Relaxed structures: YCu2Si2

In YCu2Si2, a fraction x of the Y atoms was replaced by La. Every composition used one cell of 10 atoms with 2 of these sites, and the atoms and the lattice relaxed.

YCu2Si2 (Fmmm), relaxed in r2SCAN (our DFT code):
{"group": "Fmmm", "cell": {"a": 5.602, "b": 5.607, "c": 9.918}, "sites": [["Cu", "8f", 0.25, 0.25, 0.25], ["Si", "8i", 0, 0, 0.3814], ["Y", "4a", 0, 0, 0]]}

YCu2Si2 (Fmmm), relaxed in PBEsol (our DFT code):
{"group": "Fmmm", "cell": {"a": 5.556, "b": 5.563, "c": 9.87}, "sites": [["Cu", "8f", 0.25, 0.25, 0.25], ["Si", "8i", 0, 0, 0.3813], ["Y", "4a", 0, 0, 0]]}

YCu2Si2 (Fmmm), relaxed in vdW-DF3-opt2 (Quantum ESPRESSO):
{"group": "Fmmm", "cell": {"a": 5.594, "b": 5.597, "c": 9.896}, "sites": [["Cu", "8f", 0.25, 0.25, 0.25], ["Si", "8i", 0, 0, 0.3814], ["Y", "4a", 0, 0, 0]]}

YCu2Si2 (Fmmm), relaxed in HSE12s (our DFT code):
{"group": "Fmmm", "cell": {"a": 5.614, "b": 5.615, "c": 10.035}, "sites": [["Cu", "8f", 0.25, 0.25, 0.25], ["Si", "8i", 0, 0, 0.3841], ["Y", "4a", 0, 0, 0]]}

YCu2Si2 (Fmmm), relaxed in HSE06 (our DFT code):
{"group": "Fmmm", "cell": {"a": 5.609, "b": 5.612, "c": 10.002}, "sites": [["Cu", "8f", 0.25, 0.25, 0.25], ["Si", "8i", 0, 0, 0.3832], ["Y", "4a", 0, 0, 0]]}

LaYCu4Si4 (Cmmm), relaxed in PBEsol (our DFT code):
{"group": "Cmmm", "cell": {"a": 5.696, "b": 9.834, "c": 5.687}, "sites": [["Cu", "8m", 0.25, 0.25, 0.2537], ["La", "2a", 0, 0, 0], ["Si", "4i", 0, 0.3778, 0], ["Si", "4j", 0, 0.1208, 0.5], ["Y", "2c", 0, 0.5, 0.5]]}

LaYCu4Si4 (Cmmm), relaxed in vdW-DF3-opt2 (Quantum ESPRESSO):
{"group": "Cmmm", "cell": {"a": 5.737, "b": 9.864, "c": 5.726}, "sites": [["Cu", "8m", 0.25, 0.25, 0.254], ["La", "2a", 0, 0, 0], ["Si", "4i", 0, 0.3779, 0], ["Si", "4j", 0, 0.1207, 0.5], ["Y", "2c", 0, 0.5, 0.5]]}

LaYCu4Si4 (Cmmm), relaxed in HSE12s (our DFT code):
{"group": "Cmmm", "cell": {"a": 5.766, "b": 9.982, "c": 5.753}, "sites": [["Cu", "8m", 0.25, 0.25, 0.2537], ["La", "2a", 0, 0, 0], ["Si", "4i", 0, 0.3807, 0], ["Si", "4j", 0, 0.1183, 0.5], ["Y", "2c", 0, 0.5, 0.5]]}

LaYCu4Si4 (Cmmm), relaxed in HSE06 (our DFT code):
{"group": "Cmmm", "cell": {"a": 5.757, "b": 9.957, "c": 5.744}, "sites": [["Cu", "8m", 0.25, 0.25, 0.2536], ["La", "2a", 0, 0, 0], ["Si", "4i", 0, 0.3799, 0], ["Si", "4j", 0, 0.119, 0.5], ["Y", "2c", 0, 0.5, 0.5]]}

LaCu2Si2 (Fmmm), relaxed in r2SCAN (our DFT code):
{"group": "Fmmm", "cell": {"a": 5.862, "b": 5.882, "c": 9.877}, "sites": [["Cu", "8f", 0.25, 0.25, 0.25], ["La", "4a", 0, 0, 0], ["Si", "8i", 0, 0, 0.3764]]}

LaCu2Si2 (Fmmm), relaxed in HSE06 (our DFT code):
{"group": "Fmmm", "cell": {"a": 5.863, "b": 5.881, "c": 9.948}, "sites": [["Cu", "8f", 0.25, 0.25, 0.25], ["La", "4a", 0, 0, 0], ["Si", "8i", 0, 0, 0.3786]]}
